Computed properties of La2Sc2HfZrPt4 (C222)

La2Sc2HfZrPt4 was modelled from LaScHfPt2 (I-4m2) by replacing 50% of the Hf by Zr in an ordered pattern.

How was it computed?
Our DFT code relaxed the cell in r2SCAN, with our DFT code's soft PAW datasets, plane waves to 500 eV, Gaussian smearing of 0.1 eV. A copy was also relaxed with the hybrid HSE06 (our DFT code) and PBEsol (our DFT code).

Computing times, on virtual CPUs of a shared AMD EPYC server
Method | k-points | One run
r2SCAN (our DFT code) | 6×6×5 | 2.3 min on 1 CPU
PBEsol (our DFT code) | 6×6×5 | 77 s on 1 CPU
r2SCAN (our DFT code, second run) | 6×6×5 | 85 s on 1 CPU
HSE06 (our DFT code) | 6×6×5 | 1.7 min on 8 CPUs
One run is the wall time to compute the 10-atom cell from scratch, at fixed geometry with those k-points, plus any analysis of its bands, orbitals and charges, which differs between methods.

HSE06 tends to make a metal's bands too wide and its moments too large, so a GGA is often nearer to measurement. The density of states is a broadened average over interpolated bands, and can be 20% or more from the value at the Fermi level itself.

What does the calculation predict?
Property | Method and value
Formation energy (eV/atom) | r2SCAN gives −1.063, HSE06 gives −1.084, PBEsol gives −0.936
Volume per atom (Å³) | r2SCAN gives 23.02, HSE06 gives 23.02, PBEsol gives 22.39
Bulk modulus (GPa) | r2SCAN gives 112, HSE06 gives 112, PBEsol gives 116
Density of states within 0.4 eV of E_F (states/eV per atom) | r2SCAN gives 0.81, HSE06 gives 0.70, PBEsol gives 0.82
Shear modulus (GPa) | r2SCAN gives 28, HSE06 gives 28, PBEsol gives 29

It has no band gap in r2SCAN. It has none in HSE06 either. MS-B86bl in the program VASP has no result, as it failed a test of convergence.

What is known of its stability?
At 0 K, PBEsol finds no imaginary vibration at the zone centre.

Where are the atoms?
{"space_group": "C222 (No. 21)", "abc_angstrom": [6.475, 10.979, 6.477], "angles": [90, 90, 90], "sites": [["Sc", "2c", 0, 0.5, 0.5], ["Sc", "2a", 0, 0, 0], ["La", "4k", 0.25, 0.75, 0.2484], ["Zr", "2d", 0, 0, 0.5], ["Hf", "2b", 0, 0.5, 0], ["Pt", "8l", 0.2517, 0.1288, 0.248]]}